Relaxed structures: RbK2I3

Films of RbK2I3 were cut with (010) or (100) faces. Each has the bulk's composition, and bare surfaces. Indices refer to the conventional cell of the ordered crystal (Immm). On the cubic axes of the simpler crystal in which K and Rb aren't told apart, (010) is of the type {100} and (100) is of the type {110}. The in-plane lattice was held at the bulk's, and all atoms relaxed.

RbK2I3 (Immm), relaxed in PBEsol (our DFT code):
{"group": "Immm", "cell": {"a": 5.018, "b": 7.118, "c": 15.075}, "sites": [["I", "2d", 0, 0.5, 0], ["I", "4j", 0, 0.5, 0.327], ["K", "4i", 0, 0, 0.3343], ["Rb", "2a", 0, 0, 0]]}

RbK2I3 (Immm), relaxed in vdW-DF3-opt1 (Quantum ESPRESSO):
{"group": "Immm", "cell": {"a": 4.966, "b": 7.048, "c": 14.933}, "sites": [["I", "2d", 0, 0.5, 0], ["I", "4j", 0, 0.5, 0.3266], ["K", "4i", 0, 0, 0.3348], ["Rb", "2a", 0, 0, 0]]}

The (010) surface of RbK2I3 (Immm), 10.7 Å film, relaxed in HSE06 (our DFT code):
18
Lattice="5.1175 0 0 0 15.3753 0 0 0 20.1187" pbc="T T F"
I 5.117 0 6.367
I 5.117 5.021 6.443
Rb 2.558 7.688 6.419
I 5.117 10.355 6.443
K 2.558 2.528 6.536
K 2.558 12.847 6.536
Rb 5.117 0 10.059
I 2.558 2.649 10.059
K 5.117 5.148 10.059
I 2.558 7.688 10.059
K 5.117 10.227 10.059
I 2.558 12.726 10.059
K 2.558 2.528 13.583
K 2.558 12.847 13.583
I 5.117 5.021 13.676
Rb 2.558 7.688 13.7
I 5.117 10.355 13.676
I 5.117 0 13.752

The (010) surface of RbK2I3 (Immm), 10.7 Å film, relaxed in PBEsol (our DFT code):
18
Lattice="5.0178 0 0 0 15.0751 0 0 0 20.1187" pbc="T T F"
I 5.017 0 6.436
I 5.017 4.923 6.517
Rb 2.508 7.538 6.483
I 5.017 10.153 6.517
K 2.508 2.476 6.595
K 2.508 12.599 6.595
Rb 5.017 0 10.059
I 2.508 2.601 10.059
K 5.017 5.051 10.059
I 2.508 7.538 10.059
K 5.017 10.024 10.059
I 2.508 12.474 10.059
K 2.508 2.476 13.523
K 2.508 12.599 13.523
I 5.017 4.923 13.601
Rb 2.508 7.538 13.635
I 5.017 10.153 13.601
I 5.017 0 13.683

The (010) surface of RbK2I3 (Immm), 10.7 Å film, relaxed in r2SCAN (our DFT code):
18
Lattice="5.0818 0 0 0 15.2745 0 0 0 20.1187" pbc="T T F"
I 5.081 0 6.39
Rb 2.54 7.637 6.428
I 5.081 4.983 6.476
I 5.081 10.291 6.476
K 2.54 2.508 6.552
K 2.54 12.767 6.552
Rb 5.081 0 10.059
I 2.54 2.637 10.059
K 5.081 5.12 10.059
I 2.54 7.637 10.059
K 5.081 10.155 10.059
I 2.54 12.638 10.059
K 2.54 2.508 13.566
I 5.081 4.983 13.642
I 5.081 10.291 13.642
K 2.54 12.767 13.566
I 5.081 0 13.729
Rb 2.54 7.637 13.691

The (010) surface of RbK2I3 (Immm), 10.7 Å film, relaxed in vdW-DF3-opt1 (Quantum ESPRESSO):
18
Lattice="4.9666 0 0 0 14.9322 0 0 0 20.1187" pbc="T T F"
I 4.966 0 6.454
Rb 2.482 7.466 6.487
K 2.482 2.448 6.608
I 4.966 4.871 6.55
I 4.966 10.061 6.55
K 2.482 12.485 6.608
Rb 4.966 0 10.059
I 2.482 2.584 10.059
K 4.966 5.01 10.059
I 2.482 7.466 10.059
K 4.966 9.922 10.059
I 2.482 12.349 10.059
K 2.482 2.448 13.51
K 2.482 12.485 13.51
I 4.966 4.871 13.568
Rb 2.482 7.466 13.631
I 4.966 10.061 13.568
I 4.966 0 13.665

The (100) surface of RbK2I3 (Immm), 10.0 Å film, relaxed in HSE06 (our DFT code):
24
Lattice="15.3753 0 0 0 7.2612 0 0 0 20.5266" pbc="T T F"
I 2.65 7.26 6.382
I 12.725 7.26 6.382
Rb 7.688 3.63 6.545
I 7.688 7.26 6.496
K 2.561 3.63 6.676
K 12.815 3.63 6.676
Rb 0 7.26 8.836
K 5.119 7.26 8.852
K 10.257 7.26 8.852
I 0 3.63 9.002
I 5.059 3.63 9.016
I 10.316 3.63 9.016
I 2.629 7.26 11.511
I 7.688 7.26 11.525
I 12.747 7.26 11.511
K 2.569 3.63 11.674
Rb 7.688 3.63 11.691
K 12.806 3.63 11.674
K 5.127 7.26 13.851
K 10.248 7.26 13.851
I 0 3.63 14.031
Rb 0 7.26 13.982
I 5.037 3.63 14.145
I 10.338 3.63 14.145

The (100) surface of RbK2I3 (Immm), 10.0 Å film, relaxed in PBEsol (our DFT code):
24
Lattice="15.0751 0 0 0 7.1185 0 0 0 20.5266" pbc="T T F"
I 2.608 0 6.449
I 12.467 0 6.449
I 7.538 0 6.56
Rb 7.538 3.559 6.605
K 2.515 3.559 6.726
K 12.56 3.559 6.726
Rb 0 -0.001 8.862
K 5.024 -0.001 8.896
K 10.051 -0.001 8.896
I 0 3.559 9.036
I 4.965 3.559 9.052
I 10.11 3.559 9.052
I 2.572 7.118 11.475
I 7.538 7.118 11.491
I 12.503 7.118 11.475
K 2.513 3.558 11.631
K 12.562 3.558 11.631
Rb 7.538 3.558 11.665
K 5.023 7.118 13.801
K 10.052 7.118 13.801
Rb 0 7.118 13.922
I 0 3.558 13.966
I 4.93 3.558 14.078
I 10.145 3.558 14.078

The (100) surface of RbK2I3 (Immm), 10.0 Å film, relaxed in r2SCAN (our DFT code):
24
Lattice="15.2745 0 0 0 7.212 0 0 0 20.5266" pbc="T T F"
I 2.641 -0.001 6.405
I 12.634 -0.001 6.405
I 7.637 -0.001 6.525
Rb 7.637 3.605 6.533
K 2.544 3.605 6.671
K 12.73 3.605 6.671
Rb 0 -0.001 8.863
K 5.089 -0.001 8.889
K 10.185 -0.001 8.889
I 0 3.605 9.018
I 5.027 3.605 9.027
I 10.248 3.605 9.027
I 2.61 7.211 11.499
I 7.637 7.211 11.509
I 12.664 7.211 11.499
K 2.548 3.605 11.637
K 12.726 3.605 11.637
Rb 7.637 3.605 11.664
K 5.093 7.211 13.856
K 10.182 7.211 13.856
I 0 3.605 14.002
Rb 0 7.211 13.994
I 4.997 3.605 14.121
I 10.278 3.605 14.121

The (100) surface of RbK2I3 (Immm), 10.0 Å film, relaxed in vdW-DF3-opt1 (Quantum ESPRESSO):
24
Lattice="14.9322 0 0 0 7.0476 0 0 0 20.5266" pbc="T T F"
I 2.586 7.047 6.463
I 12.346 7.047 6.463
Rb 7.466 3.523 6.581
I 7.466 7.047 6.578
K 2.485 3.523 6.708
K 12.447 3.523 6.708
Rb 0 7.047 8.893
K 4.978 7.047 8.923
K 9.954 7.047 8.923
I 0 3.523 9.056
I 4.915 3.523 9.057
I 10.018 3.523 9.057
I 2.551 7.047 11.47
I 7.466 7.047 11.471
I 12.381 7.047 11.47
K 2.488 3.523 11.603
Rb 7.466 3.523 11.634
K 12.445 3.523 11.603
K 4.981 7.047 13.819
K 9.951 7.047 13.819
I 0 3.523 13.949
Rb 0 7.047 13.946
I 4.88 3.523 14.063
I 10.052 3.523 14.063
